Relaxed structures: KLiHgF6

In KLiHgF6, every K atom was replaced by Na or Rb. Each began in the structure of KLiHgF6, and the atoms and the lattice relaxed within its symmetry.

KLiHgF6 (P312), relaxed in HSE06 (our DFT code):
{"group": "P312", "cell": {"a": 5.427, "c": 5.826}, "sites": [["F", "6l", 0.0047, 0.3764, 0.6958], ["Hg", "1f", "2/3", "1/3", 0.5], ["K", "1a", 0, 0, 0], ["Li", "1d", "1/3", "2/3", 0.5]]}

KLiHgF6 (P312), relaxed in HSEsol (our DFT code):
{"group": "P312", "cell": {"a": 5.35, "c": 5.755}, "sites": [["F", "6l", 0.006, 0.3759, 0.6965], ["Hg", "1f", "2/3", "1/3", 0.5], ["K", "1a", 0, 0, 0], ["Li", "1d", "1/3", "2/3", 0.5]]}

KLiHgF6 (P312), relaxed in LDA (SIESTA):
{"group": "P312", "cell": {"a": 5.249, "c": 5.575}, "sites": [["F", "6l", 0.0204, 0.3797, 0.7058], ["Hg", "1f", "2/3", "1/3", 0.5], ["K", "1a", 0, 0, 0], ["Li", "1d", "1/3", "2/3", 0.5]]}

NaLiHgF6 (P312), relaxed in r2SCAN (our DFT code) (doubtful: two programs disagree under PBEsol):
{"group": "P312", "cell": {"a": 5.329, "c": 4.817}, "sites": [["F", "6l", 0.0098, 0.3604, 0.7303], ["Hg", "1f", "2/3", "1/3", 0.5], ["Li", "1d", "1/3", "2/3", 0.5], ["Na", "1a", 0, 0, 0]]}

NaLiHgF6 (P312), relaxed in PBEsol (our DFT code) (doubtful: two programs disagree under PBEsol):
{"group": "P312", "cell": {"a": 5.342, "c": 4.933}, "sites": [["F", "6l", 0.0083, 0.3614, 0.7263], ["Hg", "1f", "2/3", "1/3", 0.5], ["Li", "1d", "1/3", "2/3", 0.5], ["Na", "1a", 0, 0, 0]]}

NaLiHgF6 (P312), relaxed in HSE06 (our DFT code):
{"group": "P312", "cell": {"a": 5.359, "c": 4.962}, "sites": [["F", "6l", 0.0053, 0.3601, 0.7237], ["Hg", "1f", "2/3", "1/3", 0.5], ["Li", "1d", "1/3", "2/3", 0.5], ["Na", "1a", 0, 0, 0]]}

NaLiHgF6 (P312), relaxed in HSEsol (our DFT code):
{"group": "P312", "cell": {"a": 5.296, "c": 4.879}, "sites": [["F", "6l", 0.0064, 0.3603, 0.7253], ["Hg", "1f", "2/3", "1/3", 0.5], ["Li", "1d", "1/3", "2/3", 0.5], ["Na", "1a", 0, 0, 0]]}

NaLiHgF6 (P312), relaxed in LDA (SIESTA):
{"group": "P312", "cell": {"a": 5.295, "c": 4.506}, "sites": [["F", "6l", 0.0185, 0.3662, 0.7431], ["Hg", "1f", "2/3", "1/3", 0.5], ["Li", "1d", "1/3", "2/3", 0.5], ["Na", "1a", 0, 0, 0]]}

RbLiHgF6 (P312), relaxed in HSE06 (our DFT code):
{"group": "P312", "cell": {"a": 5.455, "c": 6.184}, "sites": [["F", "6l", 0.0041, 0.381, 0.6859], ["Hg", "1f", "2/3", "1/3", 0.5], ["Li", "1d", "1/3", "2/3", 0.5], ["Rb", "1a", 0, 0, 0]]}

RbLiHgF6 (P312), relaxed in HSEsol (our DFT code):
{"group": "P312", "cell": {"a": 5.376, "c": 6.099}, "sites": [["F", "6l", 0.0054, 0.3803, 0.6868], ["Hg", "1f", "2/3", "1/3", 0.5], ["Li", "1d", "1/3", "2/3", 0.5], ["Rb", "1a", 0, 0, 0]]}

RbLiHgF6 (P312), relaxed in LDA (SIESTA):
{"group": "P312", "cell": {"a": 5.255, "c": 5.962}, "sites": [["F", "6l", 0.0201, 0.3828, 0.6941], ["Hg", "1f", "2/3", "1/3", 0.5], ["Li", "1d", "1/3", "2/3", 0.5], ["Rb", "1a", 0, 0, 0]]}

RbLiHgF6 (P312), held on the lattice of KLiHgF6, relaxed in r2SCAN (our DFT code):
{"group": "P312", "cell": {"a": 5.37, "c": 5.793}, "sites": [["F", "6l", 0.0127, 0.3893, 0.6985], ["Hg", "1f", "2/3", "1/3", 0.5], ["Li", "1d", "1/3", "2/3", 0.5], ["Rb", "1a", 0, 0, 0]]}

RbLiHgF6 (P312), held on the lattice of KLiHgF6, relaxed in PBEsol (our DFT code):
{"group": "P312", "cell": {"a": 5.398, "c": 5.775}, "sites": [["F", "6l", 0.0105, 0.3876, 0.6992], ["Hg", "1f", "2/3", "1/3", 0.5], ["Li", "1d", "1/3", "2/3", 0.5], ["Rb", "1a", 0, 0, 0]]}

RbLiHgF6 (P312), held on the lattice of KLiHgF6, relaxed in HSE06 (our DFT code):
{"group": "P312", "cell": {"a": 5.426, "c": 5.827}, "sites": [["F", "6l", 0.0074, 0.3867, 0.6958], ["Hg", "1f", "2/3", "1/3", 0.5], ["Li", "1d", "1/3", "2/3", 0.5], ["Rb", "1a", 0, 0, 0]]}

RbLiHgF6 (P312), held on the lattice of KLiHgF6, relaxed in HSEsol (our DFT code):
{"group": "P312", "cell": {"a": 5.35, "c": 5.756}, "sites": [["F", "6l", 0.0089, 0.3866, 0.6967], ["Hg", "1f", "2/3", "1/3", 0.5], ["Li", "1d", "1/3", "2/3", 0.5], ["Rb", "1a", 0, 0, 0]]}

RbLiHgF6 (P312), held on the lattice of KLiHgF6, relaxed in LDA (SIESTA):
{"group": "P312", "cell": {"a": 5.249, "c": 5.574}, "sites": [["F", "6l", 0.0233, 0.3981, 0.7093], ["Hg", "1f", "2/3", "1/3", 0.5], ["Li", "1d", "1/3", "2/3", 0.5], ["Rb", "1a", 0, 0, 0]]}
